Relaxed structures: Hg5Se4Te

Films of Hg5Se4Te with (100) faces were cut to different thicknesses. Each has the bulk's composition, and bare surfaces. Indices refer to the conventional cell of the ordered crystal (I-4m2). On the cubic axes of the simpler crystal in which Se and Te aren't told apart, (100) is of the type {110}. The in-plane lattice was held at the bulk's, and all atoms relaxed.

The (100) surface of Hg5Se4Te (I-4m2), 4.4 Å film, relaxed in PBEsol (VASP):
20
Lattice="4.4136 0 0 0 30.8981 0 0 0 15.2068" pbc="T T F"
Te 0 22.972 6.046
Se 0 4.407 6.303
Se 0 10.584 6.318
Se 0 16.786 6.331
Se 0 29.131 6.35
Hg 2.207 3.313 7.212
Hg 2.207 15.691 7.236
Hg 2.207 21.754 7.164
Hg 2.207 9.532 7.298
Hg 2.207 28.044 7.27
Hg 0 12.595 7.937
Hg 0 24.981 7.909
Hg 0 0.242 7.971
Hg 0 6.305 8.042
Hg 0 18.762 7.995
Se 2.207 1.337 8.875
Se 2.207 13.682 8.857
Se 2.207 19.856 8.904
Se 2.207 26.033 8.889
Te 2.207 7.523 9.161

The (100) surface of Hg5Se4Te (I-4m2), 6.6 Å film, relaxed in PBEsol (VASP):
30
Lattice="4.4136 0 0 0 30.8981 0 0 0 17.4135" pbc="T T F"
Te 0 23.196 6.203
Se 0 10.974 6.342
Se 0 4.477 6.382
Se 0 16.986 6.353
Se 0 29.31 6.356
Hg 2.207 9.716 6.945
Hg 2.207 3.245 7.006
Hg 2.207 15.757 6.99
Hg 2.207 21.775 6.989
Hg 2.207 28.08 6.997
Se 2.207 1.239 8.707
Hg 0 5.774 8.707
Te 2.207 7.565 8.707
Hg 0 12.169 8.707
Se 2.207 13.766 8.707
Hg 0 18.206 8.707
Se 2.207 19.805 8.707
Hg 0 24.462 8.707
Se 2.207 26.083 8.707
Hg 0 30.544 8.707
Hg 2.207 3.245 10.407
Hg 2.207 15.757 10.424
Hg 2.207 21.775 10.424
Hg 2.207 28.08 10.416
Hg 2.207 9.716 10.468
Se 0 4.477 11.031
Se 0 10.974 11.071
Se 0 16.986 11.06
Se 0 29.31 11.057
Te 0 23.196 11.211

The (100) surface of Hg5Se4Te (I-4m2), 8.8 Å film, relaxed in PBEsol (VASP):
40
Lattice="4.4136 0 0 0 30.8981 0 0 0 19.6203" pbc="T T F"
Se 0 4.323 6.165
Se 0 10.944 6.224
Te 0 23.015 6.252
Se 0 29.179 6.303
Se 0 16.924 6.45
Hg 2.207 9.755 6.994
Hg 2.207 3.233 7.058
Hg 2.207 28.082 7.188
Hg 2.207 15.783 7.274
Hg 2.207 21.758 7.333
Hg 0 6.071 8.08
Hg 0 30.838 8.313
Hg 0 12.416 8.374
Hg 0 24.765 8.376
Hg 0 18.518 8.513
Te 2.207 7.633 8.74
Se 2.207 1.339 8.83
Se 2.207 13.794 8.95
Se 2.207 26.17 8.951
Se 2.207 19.889 9.119
Se 0 4.44 10.501
Se 0 10.721 10.67
Se 0 29.243 10.67
Se 0 16.788 10.791
Te 0 23.082 10.88
Hg 2.207 3.069 11.107
Hg 2.207 9.316 11.245
Hg 2.207 27.865 11.247
Hg 2.207 15.389 11.307
Hg 2.207 21.52 11.541
Hg 0 0.334 12.347
Hg 0 6.309 12.287
Hg 0 12.632 12.433
Hg 0 18.682 12.562
Hg 0 25.204 12.626
Se 2.207 1.475 13.171
Se 2.207 13.73 13.317
Te 2.207 7.566 13.369
Se 2.207 26.393 13.397
Se 2.207 19.772 13.456
